Computed properties of MgCoGa (I4mm)

MgCoGa was derived from MgRuGa (I4mm) by replacing Ru by Co.

How was it computed?
Our DFT code relaxed the cell in PBEsol, with our DFT code's soft PAW datasets, plane waves to 420 eV, Gaussian smearing of 0.1 eV. That geometry also served for rMGGAC (VASP). A copy was also relaxed with the hybrid HSE06 (our DFT code) and the machine-learned potential SevenNet-0.

Computing times, on virtual CPUs of a shared AMD EPYC server
Method | k-points | One run
PBEsol (our DFT code) | 11×11×11 | 37 s on 1 CPU
rMGGAC (VASP) | 11×11×11 | not given
r2SCAN (VASP) | 11×11×11 | not given
HSE06 (our DFT code) | 9×9×9 | 52 s on 4 CPUs
HISS (our DFT code) | 9×9×9 | 78 s on 4 CPUs
SevenNet-0 | n/a | under 1 s on 1 CPU
PBEsol+DMFT (w2dynamics) | 20×20×20 | not given
One run is the wall time to compute the 3-atom cell from scratch, at fixed geometry with those k-points, plus any analysis of its bands, orbitals and charges, which differs between methods. DMFT's k-points and times are for primitive cells, which can have fewer atoms, and one run covers its bands and all the iterations of its loop.

HSE06 tends to make a metal's bands too wide and its moments too large, so a GGA is often nearer to measurement. rMGGAC is the meta-GGA MGGAC with a revised correlation, which also depends on the kinetic energy density. The density of states is a broadened average over interpolated bands, and can be 20% or more from the value at the Fermi level itself. Bulk MgCoGa was computed with parallel spins. At its relaxed geometry under PBEsol, the lower of two antiparallel starts ends within 15 meV per magnetic atom, so the true order is left open.

Where are the atoms?
The crystal is tetragonal (I4mm). Its primitive cell in fractional coordinates:
a, b, c = 3.018, 3.018, 5.128 Å; α, β, γ = 107.11°, 72.89°, 90°
Mg 0.9969 0.0031 0.0062
Ga 0.7029 0.2971 0.5943
Co 0.3221 0.6779 0.3557

What does the calculation predict?
Property | Method and value
Formation energy (eV/atom) | PBEsol gives −0.143, SevenNet-0 gives −0.158
Spin moment per atom (μB) | PBEsol gives 0.15, HSE06 gives 0.51, rMGGAC gives 0.33
Volume per atom (Å³) | PBEsol gives 14.15, SevenNet-0 gives 14.76
Bulk modulus (GPa) | PBEsol gives 89, SevenNet-0 gives 90
Density of states at E_F (states/eV per atom) | PBEsol gives 0.50, HSE06 gives 0.18, rMGGAC gives 0.55
Shear modulus (GPa) | PBEsol gives 56, SevenNet-0 gives 28
Debye temperature from elasticity (K) | PBEsol gives 419, SevenNet-0 gives 301

It has no band gap in PBEsol, and the states at the Fermi level are mainly Co d and Ga p. It has none in HSE06 or HISS either. Dynamical mean-field theory (PBEsol+DMFT in w2dynamics; U = 7.3 eV and J = 0.88 eV on Co d) describes the paramagnet at 600 K. Such results depend on U and J. The paramagnet is a Fermi liquid. It has a mass enhancement of 1.7 and no large unscreened d moment.

What is known of its stability?
At 0 K, PBEsol finds no imaginary vibration at the zone centre.